Relaxed structures: SrCaRu2O6

A uniaxial stress strained SrCaRu2O6 along [010]. Positive strain is tensile. Indices refer to the conventional cell of the ordered crystal (Amm2). The atoms and the rest of the lattice relaxed, so that the only stress is the imposed one.

SrCaRu2O6 (Amm2), relaxed in PBEsol (VASP):
{"group": "Amm2", "cell": {"a": 7.311, "b": 3.181, "c": 9.808}, "sites": [["Ca", "2b", 0.5, 0, 0.2527], ["O", "2a", 0, 0, 0.058], ["O", "2b", 0.5, 0, 0.9293], ["O", "4c", 0.2082, 0, 0.3788], ["O", "4c", 0.3074, 0, 0.6229], ["Ru", "4c", 0.2544, 0, 0.0022], ["Sr", "2a", 0, 0, 0.7523]]}

SrCaRu2O6 (Amm2), -1% uniaxial strain along [010], relaxed in PBEsol (VASP):
{"group": "Amm2", "cell": {"a": 7.319, "b": 3.149, "c": 9.846}, "sites": [["Ca", "2b", 0.5, 0, 0.2526], ["O", "2a", 0, 0, 0.0578], ["O", "2b", 0.5, 0, 0.9298], ["O", "4c", 0.2082, 0, 0.3782], ["O", "4c", 0.3076, 0, 0.6234], ["Ru", "4c", 0.2543, 0, 0.0021], ["Sr", "2a", 0, 0, 0.7523]]}

SrCaRu2O6 (Amm2), -2% uniaxial strain along [010], relaxed in PBEsol (VASP):
{"group": "Amm2", "cell": {"a": 7.327, "b": 3.117, "c": 9.886}, "sites": [["Ca", "2b", 0.5, 0, 0.2526], ["O", "2a", 0, 0, 0.0575], ["O", "2b", 0.5, 0, 0.9303], ["O", "4c", 0.2084, 0, 0.3776], ["O", "4c", 0.3079, 0, 0.624], ["Ru", "4c", 0.2541, 0, 0.0021], ["Sr", "2a", 0, 0, 0.7521]]}

SrCaRu2O6 (Amm2), -3% uniaxial strain along [010], relaxed in PBEsol (VASP):
{"group": "Amm2", "cell": {"a": 7.336, "b": 3.085, "c": 9.929}, "sites": [["Ca", "2b", 0.5, 0, 0.2528], ["O", "2a", 0, 0, 0.0571], ["O", "2b", 0.5, 0, 0.9309], ["O", "4c", 0.2087, 0, 0.3768], ["O", "4c", 0.3081, 0, 0.6247], ["Ru", "4c", 0.2539, 0, 0.0022], ["Sr", "2a", 0, 0, 0.7519]]}

SrCaRu2O6 (Amm2), -3% uniaxial strain along [010], other dimensions held, relaxed in PBEsol (VASP):
{"group": "Amm2", "cell": {"a": 7.311, "b": 3.085, "c": 9.808}, "sites": [["Ca", "2b", 0.5, 0, 0.2524], ["O", "2a", 0, 0, 0.0568], ["O", "2b", 0.5, 0, 0.9308], ["O", "4c", 0.2088, 0, 0.3762], ["O", "4c", 0.3083, 0, 0.6255], ["Ru", "4c", 0.2541, 0, 0.0022], ["Sr", "2a", 0, 0, 0.7521]]}
